Relaxed structures: Sc2Ru3Ir

In Sc2Ru3Ir, a fraction x of the Ru atoms was replaced by Co. Every composition used one cell of 6 atoms with 3 of these sites, and the atoms and the lattice relaxed.

Sc2Ru3Ir (R-3m), relaxed in r2SCAN:
{"group": "R-3m", "cell": {"a": 5.095, "c": 13.01}, "sites": [["Ir", "3a", 0, 0, 0], ["Ru", "9d", 0, 0.5, 0.5], ["Sc", "6c", 0, 0, 0.3773]]}

Sc2CoRu2Ir (C2/m), spin-polarized, relaxed in PBEsol:
{"group": "C2/m", "cell": {"a": 8.616, "b": 5.0, "c": 5.04, "beta": 122.71}, "sites": [["Co", "2c", 0, 0, 0.5], ["Ir", "2a", 0, 0, 0], ["Ru", "4f", 0.25, 0.25, 0.5], ["Sc", "4i", 0.1232, 0.5, 0.8694]]}

Sc2CoRu2Ir (C2/m), spin-polarized, relaxed in HSE06:
{"group": "C2/m", "cell": {"a": 8.931, "b": 4.843, "c": 5.023, "beta": 119.07}, "sites": [["Co", "2c", 0, 0, 0.5], ["Ir", "2a", 0, 0, 0], ["Ru", "4f", 0.25, 0.25, 0.5], ["Sc", "4i", 0.1226, 0.5, 0.8677]]}

Sc2Co2RuIr (C2/m), spin-polarized, relaxed in PBEsol:
{"group": "C2/m", "cell": {"a": 8.578, "b": 4.861, "c": 5.108, "beta": 125.44}, "sites": [["Co", "4f", 0.25, 0.25, 0.5], ["Ir", "2a", 0, 0, 0], ["Ru", "2c", 0, 0, 0.5], ["Sc", "4i", 0.1225, 0.5, 0.8694]]}

Sc2Co2RuIr (C2/m), spin-polarized, relaxed in HSE06:
{"group": "C2/m", "cell": {"a": 8.827, "b": 4.865, "c": 5.607, "beta": 129.37}, "sites": [["Co", "4f", 0.25, 0.25, 0.5], ["Ir", "2a", 0, 0, 0], ["Ru", "2c", 0, 0, 0.5], ["Sc", "4i", 0.1206, 0.5, 0.8704]]}
